Crystal record: LiAuCl2 (Amm2)

LiAuCl2 was built from NaAgCl2 (Amm2; itself made from AgCl by substitution) by replacing Ag by Au, then replacing Na by Li.

Method
VASP relaxed the cell in PBEsol, with PBE PAW potentials (Li_sv, Cl, Au), a 520 eV cutoff, Gaussian smearing of 0.1 eV. A copy was also relaxed with the machine-learned potential SevenNet-l3i5.

Computing times, on virtual CPUs of a shared server
Method | k-points | One run
PBEsol (VASP) | 9×10×10 | 2.3 min on 1 CPU
SevenNet-l3i5 | n/a | under 1 s on 1 CPU
One run is the wall time to compute the 4-atom cell from scratch, at fixed geometry with those k-points, plus any analysis of its bands, orbitals and charges, which differs between methods.

A machine-learned potential finds that this structure, once disturbed, distorts and gains at least 185 meV per atom. The density of states is a broadened average over interpolated bands, and can be 20% or more from the value at the Fermi level itself. The Fermi velocity is from interpolated bands, which at times puts it 10 to 20% too low.

Structure
data_LiAuCl2
_symmetry_space_group_name_H-M 'Amm2'
_symmetry_Int_Tables_number 38
_cell_length_a 3.663
_cell_length_b 3.6
_cell_length_c 12.191
_cell_angle_alpha 90
_cell_angle_beta 90
_cell_angle_gamma 90
loop_
_atom_site_label
_atom_site_fract_x
_atom_site_fract_y
_atom_site_fract_z
Li1 0 0 0.6448
Cl1 0 0 0.8642
Cl2 0.5 0 0.1269
Au1 0.5 0 0.3642

Properties
Property | Method and value
Formation energy (eV/atom) | PBEsol gives −0.777, SevenNet-l3i5 gives −0.816
Volume per atom (Å³) | PBEsol gives 20.10, SevenNet-l3i5 gives 24.55
Density of states at E_F (states/eV per atom) | PBEsol gives 0.16
Mean Fermi velocity (10⁵ m/s) | PBEsol gives 5.7

It has no band gap in PBEsol, and the states at the Fermi level are mainly Au d, Cl p and Au s.

Stability
At 0 K, SevenNet-l3i5 finds it unstable, with imaginary vibration at the zone centre (down to 52i cm⁻¹).